Relaxed structures: CuGaSnSe4

In CuGaSnSe4, one Ga atom in 5 was replaced by Zn, Ge or Hg. All runs used one cell of 35 atoms, in which the atoms and the lattice relaxed.

CuGaSnSe4 (I-4), relaxed in optPBE-vdW (VASP):
{"group": "I-4", "cell": {"a": 5.674, "c": 11.376}, "sites": [["Cu", "2a", 0, 0, 0], ["Ga", "2b", 0, 0, 0.5], ["Se", "8g", 0.2246, 0.2742, 0.1256], ["Sn", "2d", 0, 0.5, 0.75]]}

CuGaSnSe4 (I-4), relaxed in r2SCAN+D3(BJ)-ATM (our DFT code):
{"group": "I-4", "cell": {"a": 5.572, "c": 11.128}, "sites": [["Cu", "2a", 0, 0, 0], ["Ga", "2b", 0, 0, 0.5], ["Se", "8g", 0.2265, 0.2727, 0.1251], ["Sn", "2d", 0, 0.5, 0.75]]}

CuGaSnSe4 (I-4), relaxed in LDA (CP2K):
{"group": "I-4", "cell": {"a": 5.486, "c": 10.992}, "sites": [["Cu", "2a", 0, 0, 0], ["Ga", "2b", 0, 0, 0.5], ["Se", "8g", 0.2191, 0.2761, 0.1272], ["Sn", "2d", 0, 0.5, 0.75]]}

Zn substituting for Ga in CuGaSnSe4 (I-4), 1 in 5, relaxed in r2SCAN (our DFT code):
{"group": "I-4", "cell": {"a": 12.535, "c": 11.177}, "sites": [["Cu", "2a", 0, 0, 0], ["Cu", "8g", 0.0988, 0.3, 0.4983], ["Ga", "8g", 0.1009, 0.2998, 0.9991], ["Se", "8g", 0.0369, 0.1565, 0.3747], ["Se", "8g", 0.0457, 0.638, 0.6252], ["Se", "8g", 0.0537, 0.6626, 0.1236], ["Se", "8g", 0.0619, 0.1454, 0.8751], ["Se", "8g", 0.2379, 0.7559, 0.3775], ["Sn", "2c", 0, 0.5, 0.25], ["Sn", "8g", 0.102, 0.8026, 0.7485], ["Zn", "2b", 0, 0, 0.5]]}

Zn substituting for Ga in CuGaSnSe4 (I-4), 1 in 5, relaxed in PBEsol (our DFT code):
{"group": "I-4", "cell": {"a": 12.335, "c": 11.11}, "sites": [["Cu", "2a", 0, 0, 0], ["Cu", "8g", 0.0988, 0.3007, 0.4989], ["Ga", "8g", 0.1009, 0.2996, 0.9992], ["Se", "8g", 0.0324, 0.1588, 0.3742], ["Se", "8g", 0.043, 0.6337, 0.6268], ["Se", "8g", 0.0566, 0.667, 0.1253], ["Se", "8g", 0.0662, 0.1423, 0.8733], ["Se", "8g", 0.2338, 0.7587, 0.3756], ["Sn", "2c", 0, 0.5, 0.25], ["Sn", "8g", 0.1019, 0.8029, 0.7482], ["Zn", "2b", 0, 0, 0.5]]}

Zn substituting for Ga in CuGaSnSe4 (I-4), 1 in 5, relaxed in optPBE-vdW (VASP):
{"group": "I-4", "cell": {"a": 12.675, "c": 11.365}, "sites": [["Cu", "2a", 0, 0, 0], ["Cu", "8g", 0.0988, 0.3, 0.4986], ["Ga", "8g", 0.1009, 0.2998, 0.999], ["Se", "8g", 0.0345, 0.1575, 0.3735], ["Se", "8g", 0.0448, 0.6356, 0.6266], ["Se", "8g", 0.0547, 0.6649, 0.1248], ["Se", "8g", 0.0643, 0.1443, 0.8737], ["Se", "8g", 0.2354, 0.7568, 0.376], ["Sn", "2c", 0, 0.5, 0.25], ["Sn", "8g", 0.102, 0.8027, 0.7484], ["Zn", "2b", 0, 0, 0.5]]}

Zn substituting for Ga in CuGaSnSe4 (I-4), 1 in 5, relaxed in r2SCAN+D3(BJ)-ATM (our DFT code):
{"group": "I-4", "cell": {"a": 12.449, "c": 11.115}, "sites": [["Cu", "2a", 0, 0, 0], ["Cu", "8g", 0.0988, 0.3001, 0.4985], ["Ga", "8g", 0.1009, 0.2998, 0.9991], ["Se", "8g", 0.0354, 0.157, 0.374], ["Se", "8g", 0.0452, 0.6366, 0.626], ["Se", "8g", 0.0543, 0.6639, 0.1243], ["Se", "8g", 0.0633, 0.1448, 0.8742], ["Se", "8g", 0.2365, 0.7564, 0.3766], ["Sn", "2c", 0, 0.5, 0.25], ["Sn", "8g", 0.1019, 0.8027, 0.7484], ["Zn", "2b", 0, 0, 0.5]]}

Zn substituting for Ga in CuGaSnSe4 (I-4), 1 in 5, relaxed in HSE06 (our DFT code):
{"group": "I-4", "cell": {"a": 12.636, "c": 11.129}, "sites": [["Cu", "2a", 0, 0, 0], ["Cu", "8g", 0.0987, 0.2999, 0.4978], ["Ga", "8g", 0.101, 0.2998, 0.9989], ["Se", "8g", 0.0381, 0.1553, 0.3727], ["Se", "8g", 0.0476, 0.6392, 0.6262], ["Se", "8g", 0.0516, 0.6615, 0.1246], ["Se", "8g", 0.0605, 0.1474, 0.874], ["Se", "8g", 0.2389, 0.7542, 0.377], ["Sn", "2c", 0, 0.5, 0.25], ["Sn", "8g", 0.1022, 0.8022, 0.7489], ["Zn", "2b", 0, 0, 0.5]]}

Zn substituting for Ga in CuGaSnSe4 (I-4), 1 in 5, relaxed in LDA (CP2K):
{"group": "I-4", "cell": {"a": 12.248, "c": 10.982}, "sites": [["Cu", "2a", 0, 0, 0], ["Cu", "8g", 0.0988, 0.3007, 0.499], ["Ga", "8g", 0.1008, 0.2996, 0.9993], ["Se", "8g", 0.0325, 0.1585, 0.3732], ["Se", "8g", 0.0431, 0.6335, 0.628], ["Se", "8g", 0.0567, 0.6671, 0.1266], ["Se", "8g", 0.0665, 0.1423, 0.872], ["Se", "8g", 0.2337, 0.7587, 0.3742], ["Sn", "2c", 0, 0.5, 0.25], ["Sn", "8g", 0.1017, 0.8028, 0.7482], ["Zn", "2b", 0, 0, 0.5]]}

Ge substituting for Ga in CuGaSnSe4 (I-4), 1 in 5, relaxed in r2SCAN (our DFT code):
{"group": "I-4", "cell": {"a": 12.456, "c": 11.31}, "sites": [["Cu", "2a", 0, 0, 0], ["Cu", "8g", 0.1009, 0.2991, 0.4997], ["Ga", "8g", 0.0992, 0.3003, 0.0004], ["Ge", "2b", 0, 0, 0.5], ["Se", "8g", 0.0336, 0.154, 0.3767], ["Se", "8g", 0.0439, 0.6334, 0.623], ["Se", "8g", 0.0559, 0.6656, 0.1255], ["Se", "8g", 0.0656, 0.1449, 0.8766], ["Se", "8g", 0.2333, 0.7548, 0.3757], ["Sn", "2c", 0, 0.5, 0.25], ["Sn", "8g", 0.0987, 0.7967, 0.7519]]}

Ge substituting for Ga in CuGaSnSe4 (I-4), 1 in 5, relaxed in PBEsol (our DFT code):
{"group": "I-4", "cell": {"a": 12.253, "c": 11.223}, "sites": [["Cu", "2a", 0, 0, 0], ["Cu", "8g", 0.1009, 0.299, 0.4992], ["Ga", "8g", 0.0992, 0.3002, 0.0004], ["Ge", "2b", 0, 0, 0.5], ["Se", "8g", 0.029, 0.1574, 0.3743], ["Se", "8g", 0.0408, 0.6286, 0.6245], ["Se", "8g", 0.0588, 0.6707, 0.1275], ["Se", "8g", 0.0704, 0.1419, 0.8747], ["Se", "8g", 0.2289, 0.7578, 0.374], ["Sn", "2c", 0, 0.5, 0.25], ["Sn", "8g", 0.0986, 0.7967, 0.7517]]}

Ge substituting for Ga in CuGaSnSe4 (I-4), 1 in 5, relaxed in optPBE-vdW (VASP):
{"group": "I-4", "cell": {"a": 12.591, "c": 11.502}, "sites": [["Cu", "2a", 0, 0, 0], ["Cu", "8g", 0.1009, 0.2994, 0.4995], ["Ga", "8g", 0.0993, 0.3002, 0.0004], ["Ge", "2b", 0, 0, 0.5], ["Se", "8g", 0.0311, 0.1554, 0.3751], ["Se", "8g", 0.0429, 0.6307, 0.6242], ["Se", "8g", 0.0568, 0.6685, 0.127], ["Se", "8g", 0.0682, 0.1438, 0.8753], ["Se", "8g", 0.2309, 0.756, 0.3746], ["Sn", "2c", 0, 0.5, 0.25], ["Sn", "8g", 0.0988, 0.7967, 0.7518]]}

Ge substituting for Ga in CuGaSnSe4 (I-4), 1 in 5, relaxed in r2SCAN+D3(BJ)-ATM (our DFT code):
{"group": "I-4", "cell": {"a": 12.376, "c": 11.239}, "sites": [["Cu", "2a", 0, 0, 0], ["Cu", "8g", 0.1009, 0.2991, 0.4995], ["Ga", "8g", 0.0993, 0.3002, 0.0004], ["Ge", "2b", 0, 0, 0.5], ["Se", "8g", 0.0323, 0.1546, 0.3757], ["Se", "8g", 0.0434, 0.6321, 0.6237], ["Se", "8g", 0.0564, 0.6671, 0.1264], ["Se", "8g", 0.067, 0.1444, 0.8758], ["Se", "8g", 0.2321, 0.7554, 0.375], ["Sn", "2c", 0, 0.5, 0.25], ["Sn", "8g", 0.0987, 0.7967, 0.7518]]}

Ge substituting for Ga in CuGaSnSe4 (I-4), 1 in 5, relaxed in HSE06 (our DFT code):
{"group": "I-4", "cell": {"a": 12.569, "c": 11.266}, "sites": [["Cu", "2a", 0, 0, 0], ["Cu", "8g", 0.1009, 0.2993, 0.5004], ["Ga", "8g", 0.0994, 0.3008, 0.0005], ["Ge", "2b", 0, 0, 0.5], ["Se", "8g", 0.0352, 0.1511, 0.3755], ["Se", "8g", 0.046, 0.6351, 0.6244], ["Se", "8g", 0.0536, 0.6632, 0.1267], ["Se", "8g", 0.0634, 0.1476, 0.876], ["Se", "8g", 0.2344, 0.7528, 0.3746], ["Sn", "2c", 0, 0.5, 0.25], ["Sn", "8g", 0.0992, 0.7966, 0.752]]}

Ge substituting for Ga in CuGaSnSe4 (I-4), 1 in 5, relaxed in LDA (CP2K):
{"group": "I-4", "cell": {"a": 12.176, "c": 11.083}, "sites": [["Cu", "2a", 0, 0, 0], ["Cu", "8g", 0.1009, 0.2991, 0.4996], ["Ga", "8g", 0.0991, 0.3002, 0.0004], ["Ge", "2b", 0, 0, 0.5], ["Se", "8g", 0.0285, 0.157, 0.3736], ["Se", "8g", 0.0409, 0.6285, 0.6258], ["Se", "8g", 0.0589, 0.6708, 0.1288], ["Se", "8g", 0.0705, 0.1419, 0.8735], ["Se", "8g", 0.2289, 0.7576, 0.3727], ["Sn", "2c", 0, 0.5, 0.25], ["Sn", "8g", 0.0985, 0.797, 0.7515]]}

Hg substituting for Ga in CuGaSnSe4 (I-4), 1 in 5, relaxed in r2SCAN (our DFT code):
{"group": "I-4", "cell": {"a": 12.596, "c": 11.237}, "sites": [["Cu", "2a", 0, 0, 0], ["Cu", "8g", 0.098, 0.3018, 0.4953], ["Ga", "8g", 0.1027, 0.2999, 0.9979], ["Hg", "2b", 0, 0, 0.5], ["Se", "8g", 0.0378, 0.1671, 0.362], ["Se", "8g", 0.046, 0.6398, 0.6247], ["Se", "8g", 0.0507, 0.6616, 0.1221], ["Se", "8g", 0.0596, 0.1462, 0.8757], ["Se", "8g", 0.2373, 0.7587, 0.3817], ["Sn", "2c", 0, 0.5, 0.25], ["Sn", "8g", 0.1046, 0.8004, 0.7518]]}

Hg substituting for Ga in CuGaSnSe4 (I-4), 1 in 5, relaxed in PBEsol (our DFT code):
{"group": "I-4", "cell": {"a": 12.385, "c": 11.172}, "sites": [["Cu", "2a", 0, 0, 0], ["Cu", "8g", 0.0973, 0.3022, 0.4959], ["Ga", "8g", 0.1026, 0.2995, 0.9979], ["Hg", "2b", 0, 0, 0.5], ["Se", "8g", 0.0327, 0.1693, 0.3613], ["Se", "8g", 0.0434, 0.6354, 0.6265], ["Se", "8g", 0.0537, 0.666, 0.124], ["Se", "8g", 0.0638, 0.143, 0.8736], ["Se", "8g", 0.2334, 0.7617, 0.3801], ["Sn", "2c", 0, 0.5, 0.25], ["Sn", "8g", 0.1046, 0.8008, 0.7513]]}

Hg substituting for Ga in CuGaSnSe4 (I-4), 1 in 5, relaxed in optPBE-vdW (VASP):
{"group": "I-4", "cell": {"a": 12.731, "c": 11.434}, "sites": [["Cu", "2a", 0, 0, 0], ["Cu", "8g", 0.0975, 0.3014, 0.4954], ["Ga", "8g", 0.1027, 0.2998, 0.9979], ["Hg", "2b", 0, 0, 0.5], ["Se", "8g", 0.0353, 0.1683, 0.3601], ["Se", "8g", 0.045, 0.6372, 0.6261], ["Se", "8g", 0.0518, 0.6639, 0.1233], ["Se", "8g", 0.062, 0.1452, 0.8742], ["Se", "8g", 0.2349, 0.7599, 0.3805], ["Sn", "2c", 0, 0.5, 0.25], ["Sn", "8g", 0.1046, 0.8003, 0.7517]]}

Hg substituting for Ga in CuGaSnSe4 (I-4), 1 in 5, relaxed in r2SCAN+D3(BJ)-ATM (our DFT code):
{"group": "I-4", "cell": {"a": 12.501, "c": 11.183}, "sites": [["Cu", "2a", 0, 0, 0], ["Cu", "8g", 0.0977, 0.3015, 0.4957], ["Ga", "8g", 0.1026, 0.2999, 0.9979], ["Hg", "2b", 0, 0, 0.5], ["Se", "8g", 0.0362, 0.1675, 0.361], ["Se", "8g", 0.0454, 0.6384, 0.6257], ["Se", "8g", 0.0516, 0.6629, 0.1228], ["Se", "8g", 0.0612, 0.1456, 0.8748], ["Se", "8g", 0.2358, 0.7593, 0.3807], ["Sn", "2c", 0, 0.5, 0.25], ["Sn", "8g", 0.1045, 0.8004, 0.7519]]}

Hg substituting for Ga in CuGaSnSe4 (I-4), 1 in 5, relaxed in HSE06 (our DFT code):
{"group": "I-4", "cell": {"a": 12.688, "c": 11.194}, "sites": [["Cu", "2a", 0, 0, 0], ["Cu", "8g", 0.0981, 0.3009, 0.4949], ["Ga", "8g", 0.1024, 0.3001, 0.9979], ["Hg", "2b", 0, 0, 0.5], ["Se", "8g", 0.0387, 0.1644, 0.3607], ["Se", "8g", 0.0477, 0.6411, 0.6257], ["Se", "8g", 0.0493, 0.6605, 0.1235], ["Se", "8g", 0.0584, 0.1485, 0.8749], ["Se", "8g", 0.2382, 0.7567, 0.381], ["Sn", "2c", 0, 0.5, 0.25], ["Sn", "8g", 0.1046, 0.8001, 0.7523]]}

Hg substituting for Ga in CuGaSnSe4 (I-4), 1 in 5, relaxed in LDA (CP2K):
{"group": "I-4", "cell": {"a": 12.292, "c": 11.044}, "sites": [["Cu", "2a", 0, 0, 0], ["Cu", "8g", 0.0971, 0.3019, 0.496], ["Ga", "8g", 0.1025, 0.2995, 0.998], ["Hg", "2b", 0, 0, 0.5], ["Se", "8g", 0.0324, 0.1688, 0.3596], ["Se", "8g", 0.0435, 0.6351, 0.6279], ["Se", "8g", 0.0541, 0.6661, 0.1253], ["Se", "8g", 0.0642, 0.1429, 0.8722], ["Se", "8g", 0.2331, 0.7616, 0.3786], ["Sn", "2c", 0, 0.5, 0.25], ["Sn", "8g", 0.1044, 0.8008, 0.7514]]}
